Crystal record: Nb2W2O11 (R-3m)

This crystal was built from Ta2W2O11 (R-3m) by replacing Ta by Nb.

VASP relaxed the cell in HSE06+D3, with PBE PAW potentials (O, Nb_sv, W_sv), a 520 eV cutoff, Gaussian smearing of 0.02 eV, 25% exact exchange screened at 0.2 1/Å, and energies, forces and stresses corrected to twice the k-points along each axis by r2SCAN's change. A copy was also relaxed with r2SCAN+D3(BJ) (our DFT code).

Computing times, on virtual CPUs of a shared AMD EPYC server
Method | k-points | One run
HSE06+D3 (VASP) | 3×3×3 | not given
r2SCAN+D3(BJ) (our DFT code) | 5×5×5 | 36 s on 1 CPU
LAK (VASP) | 5×5×5 | not given
TASK (VASP) | 5×5×5 | not given
DD-r2SCANH (VASP) | 3×3×3 | not given
HSE06+BSE (VASP) | 5×5×5 | not given
One run is the wall time to compute the 15-atom cell from scratch, at fixed geometry with those k-points, plus any analysis of its bands, orbitals and charges, which differs between methods. One run of DD-r2SCANH (VASP) leaves out the run for its permittivity. Semilocal runs correct the energies, forces and stresses of HSE06+D3 (VASP) for a coarse k-mesh, and a single run's time leaves them out. The time of a method with +BSE in its name includes its semilocal bands and screening, but not the run whose gap it borrows.

A machine-learned potential finds that this structure, once disturbed, distorts and gains at least 14 meV per atom. Spin-orbit coupling is left out of the properties listed below, though the crystal holds W. HSE06+D3 (VASP): In tests on layered crystals, this functional mostly had a layer's own lattice within 1%, but put the layers 2 to 3% too far apart. The HSE06+D3 k-mesh is coarse, which can put its gap about 0.05 eV off.

The crystal is trigonal (R-3m). Its primitive cell in POSCAR format:
Nb2W2O11
1.0
-5.633 0 0
2.8165 -4.8783 0
2.8165 1.6261 8.5284
O Nb W
11 2 2
Direct
0.6397 0.3199 0.9596
0.3603 0.6801 0.0404
0.5 0.5 0.5
0 0 0.5
0.5 0 0.5
0.9952 0.2395 0.2347
0.0048 0.7605 0.7653
0.9952 0.7557 0.2347
0.0048 0.2443 0.7653
0.479 0.2395 0.2347
0.521 0.7605 0.7653
0.2569 0.1285 0.3854
0.7431 0.8715 0.6146
0.7743 0.3871 0.1614
0.2257 0.6129 0.8386

Band gap (eV): HSE06+D3 gives 3.72, r2SCAN+D3(BJ) gives 2.76
Formation energy (eV/atom): r2SCAN+D3(BJ) gives −2.525
Volume per atom (Å³): HSE06+D3 gives 15.62, r2SCAN+D3(BJ) gives 15.46
Harmonic-mean electron mass (m_e): r2SCAN+D3(BJ) gives 0.708

In HSE06+D3 the gap is nearly direct; the conduction edge is mainly Nb d. The hybrid DD-r2SCANH in the program VASP disagrees on the band gap, giving 4.65 eV. Excitons were added by the Bethe-Salpeter equation (HSE06+BSE, in VASP), on r2SCAN bands moved rigidly to the gap of HSE06+D3. In tests, such excitons' binding energies lay 10 to 90% above those of published calculations. The ions are held still. In a polar crystal their screening weakens the real binding, at times severalfold if it is well under 1 eV. The equation's k-mesh and limited bands can put its refractive index 5% off, or 10% near the absorption edge. HSE06's gap is often 1 to 3 eV too narrow in a wide-gap crystal, and about 1 eV in a thin film, which puts the excitons too low by as much, and an index up to 15% too high. In HSE06+BSE, the lowest direct exciton's binding energy is 0.69 eV, the lowest bright exciton's energy is 3.09 eV and the mean refractive index at 589 nm is 2.28. The binding energy counts from the smallest direct gap, and that exciton is dark or weak.

At 0 K, rVV10 in our DFT code finds a vibration that is very soft or unstable.